Relaxed structures: KLaS2

Films of KLaS2 with (11-20) faces were cut to different thicknesses. Each has the bulk's composition, and bare surfaces. The in-plane lattice was held at the bulk's, and all atoms relaxed.

KLaS2 (R-3m), relaxed in HSE06:
{"group": "R-3m", "cell": {"a": 4.282, "c": 22.036}, "sites": [["K", "3a", 0, 0, 0], ["La", "3b", 0, 0, 0.5], ["S", "6c", 0, 0, 0.2362]]}

KLaS2 (R-3m), relaxed in r2SCAN+D3(BJ)-ATM:
{"group": "R-3m", "cell": {"a": 4.273, "c": 21.778}, "sites": [["K", "3a", 0, 0, 0], ["La", "3b", 0, 0, 0.5], ["S", "6c", 0, 0, 0.2373]]}

The (11-20) surface of KLaS2 (R-3m), 4.2 Å film, relaxed in HSE06:
8
Lattice="7.7504 0.0164 0 -2.3809 7.0245 0 0 0 15.1215" pbc="T T F"
S 1.635 1.65 6.544
K -1.19 3.512 6.493
S 3.735 5.391 6.544
La 3.875 0.008 6.96
La 2.685 3.52 8.161
K 0 0 8.628
S 4.925 1.878 8.577
S 0.444 5.162 8.577

The (11-20) surface of KLaS2 (R-3m), 4.2 Å film, relaxed in PBEsol:
8
Lattice="7.6315 0 0 -2.3591 6.9602 0 0 0 15.1215" pbc="T T F"
K -1.18 3.48 6.498
S 1.594 1.656 6.576
S 3.678 5.304 6.576
La 3.816 0 6.9
La 2.636 3.48 8.221
S 4.858 1.824 8.546
S 0.414 5.136 8.546
K 0 0 8.623

The (11-20) surface of KLaS2 (R-3m), 4.2 Å film, relaxed in r2SCAN:
8
Lattice="7.7254 0.0025 0 -2.3859 7.0392 0 0 0 15.1215" pbc="T T F"
K -1.193 3.52 6.476
S 1.612 1.663 6.558
S 3.728 5.379 6.558
La 3.863 0.001 6.925
La 2.67 3.521 8.197
K 0 0 8.646
S 4.921 1.859 8.563
S 0.419 5.183 8.563

The (11-20) surface of KLaS2 (R-3m), 4.2 Å film, relaxed in r2SCAN+D3(BJ)-ATM:
8
Lattice="7.6672 -0.0065 0 -2.376 7.0103 0 0 0 15.1215" pbc="T T F"
K -1.188 3.505 6.459
S 1.586 1.659 6.555
S 3.705 5.345 6.555
La 3.834 -0.003 6.914
La 2.646 3.502 8.208
S 4.893 1.84 8.566
S 0.398 5.164 8.566
K 0 0 8.662

The (11-20) surface of KLaS2 (R-3m), 6.4 Å film, relaxed in HSE06:
12
Lattice="7.7504 0.0164 0 -2.3809 7.0245 0 0 0 17.2431" pbc="T T F"
S 1.762 1.73 6.536
K -1.19 3.512 6.46
S 3.607 5.311 6.536
La 3.875 0.008 6.679
K 0 0 8.622
S 5.005 1.687 8.622
La 2.685 3.52 8.622
S 0.364 5.354 8.622
La 3.875 0.008 10.564
S 1.762 1.73 10.707
S 3.607 5.311 10.707
K -1.19 3.512 10.783

The (11-20) surface of KLaS2 (R-3m), 6.4 Å film, relaxed in PBEsol:
12
Lattice="7.6315 0 0 -2.3591 6.9602 0 0 0 17.2431" pbc="T T F"
K -1.18 3.48 6.5
S 1.717 1.714 6.563
S 3.555 5.247 6.563
La 3.816 0 6.674
K 0 0 8.622
S 4.926 1.648 8.622
La 2.636 3.48 8.622
S 0.347 5.312 8.622
La 3.816 0 10.569
S 1.717 1.714 10.68
K -1.18 3.48 10.743
S 3.555 5.247 10.68

The (11-20) surface of KLaS2 (R-3m), 6.4 Å film, relaxed in r2SCAN:
12
Lattice="7.7254 0.0025 0 -2.3859 7.0392 0 0 0 17.2431" pbc="T T F"
S 1.741 1.727 6.536
K -1.193 3.52 6.464
S 3.599 5.314 6.536
La 3.863 0.001 6.663
K 0 0 8.622
S 4.997 1.682 8.622
La 2.67 3.521 8.622
S 0.342 5.36 8.622
La 3.863 0.001 10.58
S 1.741 1.727 10.707
S 3.599 5.314 10.707
K -1.193 3.52 10.779

The (11-20) surface of KLaS2 (R-3m), 6.4 Å film, relaxed in r2SCAN+D3(BJ)-ATM:
12
Lattice="7.6672 -0.0065 0 -2.376 7.0103 0 0 0 17.2431" pbc="T T F"
S 1.712 1.72 6.535
K -1.188 3.505 6.46
S 3.579 5.284 6.535
La 3.834 -0.003 6.659
K 0 0 8.622
S 4.965 1.668 8.622
La 2.646 3.502 8.622
S 0.327 5.336 8.622
La 3.834 -0.003 10.584
S 1.712 1.72 10.709
S 3.579 5.284 10.709
K -1.188 3.505 10.783

The (11-20) surface of KLaS2 (R-3m), 8.5 Å film, relaxed in HSE06:
16
Lattice="7.7504 0.0164 0 -2.3809 7.0245 0 0 0 19.3646" pbc="T T F"
S 1.712 1.721 6.525
K -1.19 3.512 6.495
S 3.658 5.32 6.525
La 3.875 0.008 6.77
La 2.685 3.52 8.408
K 0 0 8.54
S 4.963 1.698 8.608
S 0.407 5.343 8.608
S 1.597 1.831 10.757
K -1.19 3.512 10.824
S 3.772 5.21 10.757
La 3.875 0.008 10.957
La 2.685 3.52 12.594
S 4.848 1.808 12.839
S 0.521 5.233 12.839
K 0 0 12.869

The (11-20) surface of KLaS2 (R-3m), 8.5 Å film, relaxed in PBEsol:
16
Lattice="7.6315 0 0 -2.3591 6.9602 0 0 0 19.3646" pbc="T T F"
K -1.18 3.48 6.539
S 1.668 1.702 6.574
S 3.604 5.258 6.574
La 3.816 0 6.759
La 2.636 3.48 8.453
K 0 0 8.574
S 4.887 1.659 8.615
S 0.386 5.302 8.615
S 1.565 1.822 10.75
S 3.707 5.139 10.75
K -1.18 3.48 10.79
La 3.816 0 10.912
La 2.636 3.48 12.605
K 0 0 12.826
S 4.784 1.778 12.791
S 0.488 5.182 12.791

The (11-20) surface of KLaS2 (R-3m), 8.5 Å film, relaxed in r2SCAN:
16
Lattice="7.7254 0.0025 0 -2.3859 7.0392 0 0 0 19.3646" pbc="T T F"
S 1.689 1.72 6.53
K -1.193 3.52 6.489
S 3.65 5.322 6.53
La 3.863 0.001 6.743
La 2.67 3.521 8.421
K 0 0 8.561
S 4.954 1.689 8.601
S 0.385 5.353 8.601
S 1.578 1.833 10.764
K -1.193 3.52 10.803
S 3.761 5.209 10.764
La 3.863 0.001 10.944
La 2.67 3.521 12.622
S 4.843 1.802 12.835
S 0.496 5.24 12.835
K 0 0 12.876

The (11-20) surface of KLaS2 (R-3m), 8.5 Å film, relaxed in r2SCAN+D3(BJ)-ATM:
16
Lattice="7.6672 -0.0065 0 -2.376 7.0103 0 0 0 19.3646" pbc="T T F"
S 1.662 1.711 6.533
K -1.188 3.505 6.488
S 3.629 5.293 6.533
La 3.834 -0.003 6.739
La 2.646 3.502 8.429
K 0 0 8.575
S 4.924 1.674 8.605
S 0.368 5.329 8.605
S 1.556 1.824 10.76
K -1.188 3.505 10.79
S 3.736 5.18 10.76
La 3.834 -0.003 10.935
La 2.646 3.502 12.626
S 4.817 1.787 12.831
S 0.474 5.216 12.831
K 0 0 12.876

The (11-20) surface of KLaS2 (R-3m), 10.6 Å film, relaxed in HSE06:
20
Lattice="7.7504 0.0164 0 -2.3809 7.0245 0 0 0 21.4862" pbc="T T F"
S 1.729 1.722 6.524
K -1.19 3.512 6.462
S 3.641 5.319 6.524
La 3.875 0.008 6.703
La 2.685 3.52 8.494
K 0 0 8.568
S 4.98 1.681 8.589
S 0.389 5.36 8.589
La 3.875 0.008 10.743
S 1.678 1.86 10.743
K -1.19 3.512 10.743
S 3.691 5.181 10.743
K 0 0 12.918
S 4.98 1.681 12.897
S 0.389 5.36 12.897
La 2.685 3.52 12.992
La 3.875 0.008 14.783
S 1.729 1.722 14.962
K -1.19 3.512 15.024
S 3.641 5.319 14.962

The (11-20) surface of KLaS2 (R-3m), 10.6 Å film, relaxed in PBEsol:
20
Lattice="7.6315 0 0 -2.3591 6.9602 0 0 0 21.4862" pbc="T T F"
K -1.18 3.48 6.517
S 1.685 1.702 6.575
S 3.587 5.258 6.575
La 3.816 0 6.713
La 2.636 3.48 8.528
K 0 0 8.603
S 4.903 1.648 8.608
S 0.369 5.312 8.608
La 3.816 0 10.743
S 1.638 1.838 10.743
K -1.18 3.48 10.743
S 3.634 5.122 10.743
K 0 0 12.883
S 4.903 1.648 12.878
S 0.369 5.312 12.878
La 2.636 3.48 12.959
La 3.816 0 14.773
S 1.685 1.702 14.911
S 3.587 5.258 14.911
K -1.18 3.48 14.969

The (11-20) surface of KLaS2 (R-3m), 10.6 Å film, relaxed in r2SCAN:
20
Lattice="7.7254 0.0025 0 -2.3859 7.0392 0 0 0 21.4862" pbc="T T F"
S 1.707 1.719 6.523
K -1.193 3.52 6.459
S 3.632 5.322 6.523
La 3.863 0.001 6.679
La 2.67 3.521 8.494
K 0 0 8.579
S 4.972 1.675 8.584
S 0.368 5.367 8.584
La 3.863 0.001 10.743
S 1.656 1.855 10.743
K -1.193 3.52 10.743
S 3.683 5.187 10.743
K 0 0 12.907
S 4.972 1.675 12.903
S 0.368 5.367 12.903
La 2.67 3.521 12.992
La 3.863 0.001 14.807
S 1.707 1.719 14.964
K -1.193 3.52 15.027
S 3.632 5.322 14.964

The (11-20) surface of KLaS2 (R-3m), 10.6 Å film, relaxed in r2SCAN+D3(BJ)-ATM:
20
Lattice="7.6672 -0.0065 0 -2.376 7.0103 0 0 0 21.4862" pbc="T T F"
S 1.679 1.71 6.529
K -1.188 3.505 6.463
S 3.612 5.293 6.529
La 3.834 -0.003 6.682
La 2.646 3.502 8.502
K 0 0 8.596
S 4.941 1.663 8.59
S 0.35 5.341 8.59
La 3.834 -0.003 10.743
S 1.629 1.844 10.743
K -1.188 3.505 10.743
S 3.662 5.16 10.743
K 0 0 12.89
S 4.941 1.663 12.896
S 0.35 5.341 12.896
La 2.646 3.502 12.984
La 3.834 -0.003 14.804
S 1.679 1.71 14.958
K -1.188 3.505 15.023
S 3.612 5.293 14.958
